Trigonal In2Al3N4Sb from first principles

In2Al3N4Sb was modelled from In2Al3P4Sb (R3m; itself made from AlP by substitution) by replacing P by N.

How was it computed?
Structure relaxed by r2SCAN in our DFT code. Relaxed separately: the hybrid HSE06 (our DFT code).

Computing times, on virtual CPUs of a shared AMD EPYC server
Method | k-points | One run
r2SCAN (our DFT code) | 10×10×10 | 2.9 min on 1 CPU
LAK (VASP) | 10×10×10 | not given
TASK (VASP) | 10×10×10 | not given
HSE06 (our DFT code) | 10×10×10 | 2.8 min on 16 CPUs
One run is the wall time to compute the 10-atom cell from scratch, at fixed geometry with those k-points, plus any analysis of its bands, orbitals and charges, which differs between methods.

An atom moved by 1.1 Å as the cell relaxed, so its bonds may not be those that it was built with. The cell's proportions changed by 23% as it relaxed. A machine-learned potential finds that this structure, once disturbed, distorts and gains at least 35 meV per atom. HSE06 tends to make a metal's bands too wide and its moments too large, so a GGA is often nearer to measurement. The density of states is a broadened average over interpolated bands, and can be 20% or more from the value at the Fermi level itself.

Where are the atoms?
The crystal is trigonal (R3m). Its primitive cell in fractional coordinates:
a, b, c = 3.268, 3.268, 17.266 Å; α, β, γ = 95.43°, 95.43°, 60°
Al 0.9799 0.9799 0.9397
Al 0.8138 0.8138 0.4415
Al 0.4327 0.4327 0.2982
N 0.6355 0.6355 0.9066
N 0.2421 0.2421 0.7262
N 0.8499 0.8499 0.5496
N 0.4695 0.4695 0.4086
In 0.593 0.593 0.7789
In 0.2006 0.2006 0.6019
Sb 0.0329 0.0329 0.0988

What is known of its stability?
At 0 K, r2SCAN finds no imaginary vibration at the zone centre, though PBEsol in our DFT code finds it unstable against strain.

What does the calculation predict?
Property | Method and value
Formation energy (eV/atom) | r2SCAN gives −0.427, HSE06 gives −0.319
Volume per atom (Å³) | r2SCAN gives 15.87, HSE06 gives 15.36
Density of states at E_F (states/eV per atom) | r2SCAN gives 0.12, HSE06 gives 0.08
Highest phonon at Γ (cm⁻¹) | r2SCAN gives 776

It has no band gap in r2SCAN, and the states at the Fermi level are mainly Sb p and Al p. It has none in HSE06 either. Local-orbital LDA in the program CP2K disagrees on the formation energy, giving −0.554 eV/atom. LDA in the program VASP disagrees on the formation energy, giving −0.548 eV/atom.